Relaxed structures: GaAlP2

In GaAlP2, every Ga atom was replaced by B or In. Each began in the structure of GaAlP2, and the atoms and the lattice relaxed within its symmetry.

InAlP2 (P3m1), relaxed in LDA (VASP):
{"group": "P3m1", "cell": {"a": 3.974, "c": 6.544}, "sites": [["Al", "1b", "1/3", "2/3", 0.9988], ["In", "1c", "2/3", "1/3", 0.5033], ["P", "1b", "1/3", "2/3", 0.3584], ["P", "1c", "2/3", "1/3", 0.8896]]}

InAlP2 (P3m1), held on the lattice of GaAlP2, relaxed in LDA (VASP):
{"group": "P3m1", "cell": {"a": 3.822, "c": 6.295}, "sites": [["Al", "1b", "1/3", "2/3", 0.9964], ["In", "1c", "2/3", "1/3", 0.506], ["P", "1b", "1/3", "2/3", 0.3563], ["P", "1c", "2/3", "1/3", 0.8914]]}
